Relaxed structures: HfZrSe4

A uniaxial stress strained HfZrSe4 along [001]. Positive strain is tensile. The atoms and the rest of the lattice relaxed, so that the only stress is the imposed one.

HfZrSe4 (I-4m2), -3% uniaxial strain along [001], relaxed in PBEsol (VASP):
{"group": "I-4m2", "cell": {"a": 5.28, "c": 10.595}, "sites": [["Hf", "2a", 0, 0, 0], ["Se", "4e", 0, 0, 0.2468], ["Se", "4f", 0, 0.5, 0.0004], ["Zr", "2c", 0, 0.5, 0.25]]}

HfZrSe4 (I-4m2), -1.5% uniaxial strain along [001], relaxed in PBEsol (VASP):
{"group": "I-4m2", "cell": {"a": 5.276, "c": 10.758}, "sites": [["Hf", "2a", 0, 0, 0], ["Se", "4e", 0, 0, 0.2436], ["Se", "4f", 0, 0.5, 0.0036], ["Zr", "2c", 0, 0.5, 0.25]]}

HfZrSe4 (I-4m2), +1.5% uniaxial strain along [001], relaxed in PBEsol (VASP):
{"group": "I-4m2", "cell": {"a": 5.266, "c": 11.086}, "sites": [["Hf", "2a", 0, 0, 0], ["Se", "4e", 0, 0, 0.2372], ["Se", "4f", 0, 0.5, 0.0098], ["Zr", "2c", 0, 0.5, 0.25]]}

HfZrSe4 (I-4m2), +3% uniaxial strain along [001], relaxed in PBEsol (VASP):
{"group": "I-4m2", "cell": {"a": 5.262, "c": 11.25}, "sites": [["Hf", "2a", 0, 0, 0], ["Se", "4e", 0, 0, 0.2341], ["Se", "4f", 0, 0.5, 0.0129], ["Zr", "2c", 0, 0.5, 0.25]]}

HfZrSe4 (I-4m2), +3% uniaxial strain along [001], other dimensions held, relaxed in PBEsol (VASP):
{"group": "I-4m2", "cell": {"a": 5.271, "c": 11.25}, "sites": [["Hf", "2a", 0, 0, 0], ["Se", "4e", 0, 0, 0.234], ["Se", "4f", 0, 0.5, 0.0129], ["Zr", "2c", 0, 0.5, 0.25]]}
